Computed properties of ScAuSn (Pnma)

ScAuSn was derived from ScAuIn (P-62m) by replacing In by Sn, then relaxing it anew from a structure of space group Pnma.

How was it computed?
Our DFT code relaxed the cell in r2SCAN, with our DFT code's soft PAW datasets, plane waves to 500 eV, Gaussian smearing of 0.1 eV. That geometry also served for the hybrid HSE06 (our DFT code). A copy was also relaxed with PBEsol (our DFT code) and the machine-learned potential PET-MAD-S 1.6.

Computing times, on virtual CPUs of a shared AMD EPYC server
Method | k-points | One run
r2SCAN (our DFT code) | 5×8×4 | 87 s on 1 CPU
r2SCAN (VASP) | 5×8×4 | not given
PBEsol (our DFT code) | 5×8×4 | 63 s on 1 CPU
revTPSS (VASP) | 5×8×4 | not given
OFR2 (VASP) | 5×8×4 | not given
HSE06 (our DFT code) | 5×8×4 | 68 s on 8 CPUs
HSEsol (our DFT code) | 5×8×4 | 57 s on 8 CPUs
PET-MAD-S 1.6 | n/a | under 1 s on 1 CPU
One run is the wall time to compute the 12-atom cell from scratch, at fixed geometry with those k-points, plus any analysis of its bands, orbitals and charges, which differs between methods.

HSE06 tends to make a metal's bands too wide and its moments too large, so a GGA is often nearer to measurement. The density of states is a broadened average over interpolated bands, and can be 20% or more from the value at the Fermi level itself.

Where are the atoms?
The crystal is orthorhombic, Pnma (No. 62), with a = 6.937 Å, b = 4.517 Å, c = 8.083 Å. Its sites are Sc 4c (0.006, 3/4, 0.215); Sn 4c (0.239, 1/4, 0.409); Au 4c (0.320, 1/4, 0.084).

What does the calculation predict?
Property | r2SCAN | HSE06 | PBEsol | PET-MAD-S 1.6
Formation energy (eV/atom) | −0.651 | n/a | −0.672 | −0.657
Volume per atom (Å³) | 21.11 | n/a | 20.41 | 21.21
Bulk modulus (GPa) | n/a | n/a | 97 | 92
Density of states within 0.4 eV of E_F (states/eV per atom) | 0.54 | 0.44 | 0.63 | n/a
Shear modulus (GPa) | n/a | n/a | 29 | 25
Debye temperature from elasticity (K) | n/a | n/a | 212 | 200
Highest phonon at Γ (cm⁻¹) | n/a | n/a | 222 | 208

It has no band gap in r2SCAN, and the states at the Fermi level are mainly Sc d. It has none in HSE06 or HSEsol either.

What has been measured?
A sample of this composition has been made, with a cell that fits F-43m (Sebastian et al., 2006).

What is known of its stability?
At 0 K, PBEsol finds no imaginary vibration at the zone centre. In r2SCAN another structure, of space group F-43m, lies 215 meV/atom lower.